Computed properties of Te3CrO12 (P4/m)

This crystal was modelled from W3MoO12 (P4; itself made from WO3 by substitution) by replacing W by Te, then replacing Mo by Cr.

We optimised the atoms and lattice with plane-wave PBEsol, keeping the symmetry. We then ran r2SCAN on the result. For comparison we relaxed it with the machine-learned potential PET-OMAD-S.

Computing times, on virtual CPUs of a shared Intel Xeon (Granite Rapids) server
Method | k-points | One run
PBEsol | 6×6×4 | 96 s on 1 CPU
r2SCAN | 6×6×4 | 78 s on 1 CPU
PET-OMAD-S | n/a | under 1 s on 1 CPU
One run is the wall time to compute the 16-atom cell from scratch, at fixed geometry with those k-points, plus any analysis of its bands, orbitals and charges, which differs between methods.

A machine-learned potential finds that this structure, once disturbed, distorts and gains at least 75 meV per atom. The properties listed below are for a state with no moment on Cr. Spin-orbit coupling is left out of the properties listed below, though the crystal holds Te.

Band gap (eV): PBEsol gives 0.03, r2SCAN gives 0.30
Formation energy (eV/atom): PBEsol gives −0.871
Volume per atom (Å³): PBEsol gives 12.47, PET-OMAD-S gives 13.24

The PBEsol gap is so narrow that the bands may be crossed or inverted.

At 0 K, PET-OMAD-S finds it unstable, with imaginary vibration at the zone centre (down to 204i cm⁻¹).

The crystal is tetragonal (P4/m). Its primitive cell in fractional coordinates:
a, b, c = 5.155, 5.155, 7.507 Å; α, β, γ = 90°, 90°, 90°
O 0.3004 0.8153 0.75
O 0.8264 0.3265 0.25
O 0.3265 0.1736 0.25
O 0.1736 0.6735 0.25
O 0.8153 0.6996 0.75
O 0.6996 0.1847 0.75
O 0.1847 0.3004 0.75
O 0.6735 0.8264 0.25
O 0 0 0.9932
O 0.5 0.5 0.4996
O 0 0 0.5068
O 0.5 0.5 0.0004
Cr 0 0 0.75
Te 0 0 0.25
Te 0.5 0.5 0.25
Te 0.5 0.5 0.75